Relaxed structures: TiSi

Films of TiSi with (110) faces were cut to different thicknesses. Each has the bulk's composition, and bare surfaces. The in-plane lattice was held at the bulk's, and all atoms relaxed.

The (110) surface of TiSi (Fm-3m), 5.3 Å film, relaxed in PBEsol (Quantum ESPRESSO):
6
Lattice="3.5614 0 0 0 5.0366 0 0 0 16.5618" pbc="T T F"
Si 1.781 0 6.317
Ti 1.781 2.518 6.634
Ti 0 0 8.281
Si 0 2.518 8.281
Ti 1.781 2.518 9.928
Si 1.781 0 10.245

The (110) surface of TiSi (Fm-3m), 7.1 Å film, relaxed in PBEsol (Quantum ESPRESSO):
8
Lattice="3.5614 0 0 0 5.0366 0 0 0 18.3427" pbc="T T F"
Si 1.781 0 6.252
Ti 1.781 2.518 6.785
Ti 0 0 8.129
Si 0 2.518 8.456
Si 1.781 0 9.887
Ti 1.781 2.518 10.214
Ti 0 0 11.557
Si 0 2.518 12.09

The (110) surface of TiSi (Fm-3m), 8.9 Å film, relaxed in PBEsol (Quantum ESPRESSO):
10
Lattice="3.5614 0 0 0 5.0366 0 0 0 20.1236" pbc="T T F"
Si 1.781 0 6.283
Ti 1.781 2.518 6.661
Ti 0 0 8.251
Si 0 2.518 8.312
Si 1.781 0 10.062
Ti 1.781 2.518 10.062
Si 0 2.518 11.811
Ti 0 0 11.872
Ti 1.781 2.518 13.463
Si 1.781 0 13.841

The (110) surface of TiSi (Fm-3m), 10.7 Å film, relaxed in PBEsol (Quantum ESPRESSO):
12
Lattice="3.5614 0 0 0 5.0366 0 0 0 21.9045" pbc="T T F"
Si 1.781 0 6.277
Ti 1.781 2.518 6.722
Ti 0 0 8.213
Si 0 2.518 8.381
Si 1.781 0 9.98
Ti 1.781 2.518 10.145
Ti 0 0 11.76
Si 0 2.518 11.924
Si 1.781 0 13.523
Ti 1.781 2.518 13.691
Ti 0 0 15.183
Si 0 2.518 15.627
